Computed properties of WMo3Se6Te2 (Pm)

The starting structure is that of MoSe2 (P6_3/mmc), with 1/4 of the Se replaced by Te and 1/4 of the Mo replaced by W in one ordered arrangement.

VASP relaxed the cell in PBE+D3(BJ), with PBE PAW potentials (Se, Mo_sv, Te, W_sv), a 450 eV cutoff, Gaussian smearing of 0.02 eV. That geometry also served for G0W0@PBE (VASP). A copy was also relaxed with the machine-learned potential SevenNet-l3i5+D3(BJ).

Computing times, on virtual CPUs of a shared server
Method | k-points | One run
PBE+D3(BJ) (VASP) | 4×7×2 | not given
mBJ (VASP) | 4×7×2 | not given
HSE06@PBE (GPAW) | 2×4×1 | 71 s on 2 CPUs
G0W0@PBE (VASP) | 2×3×1 | not given
SevenNet-l3i5+D3(BJ) | n/a | under 1 s on 1 CPU
One run is the wall time to compute the 12-atom cell from scratch, at fixed geometry with those k-points, plus any analysis of its bands, orbitals and charges, which differs between methods.

The G0W0@PBE gap is rough, as its k-mesh is coarse. Spin-orbit coupling is left out of the properties listed below, though the crystal holds Te and W.

The crystal is monoclinic, Pm (No. 6), with a = 5.759 Å, b = 3.332 Å, c = 13.094 Å, β = 90.0°. Its sites are Se 1a (0.331, 0, 0.1232), 1a (0.336, 0, 0.3766), 1b (0.166, 1/2, 0.8760), 1b (0.835, 1/2, 0.1234), 1a (0.665, 0, 0.6242), 1b (0.832, 1/2, 0.3768); Mo 1b (0.167, 1/2, 0.2507), 1a (0.332, 0, 0.7505), 1a (0.667, 0, 0.2493); Te 1b (0.168, 1/2, 0.6045), 1a (0.666, 0, 0.8953); W 1b (0.834, 1/2, 0.7496).

Property | Method and value
Band gap (eV) | PBE+D3(BJ) gives 0.74, G0W0@PBE gives 0.97
Formation energy (eV/atom) | PBE+D3(BJ) gives −0.522, SevenNet-l3i5+D3(BJ) gives −0.540
Volume per atom (Å³) | PBE+D3(BJ) gives 20.94, SevenNet-l3i5+D3(BJ) gives 21.12
Bulk modulus (GPa) | SevenNet-l3i5+D3(BJ) gives 48

In PBE+D3(BJ) the gap is indirect. Local-orbital optB88-vdW in the program CP2K disagrees on the volume per atom, giving 22.97 Å³.

At 0 K, SevenNet-l3i5+D3(BJ) finds no imaginary vibration in a supercell of 24 atoms.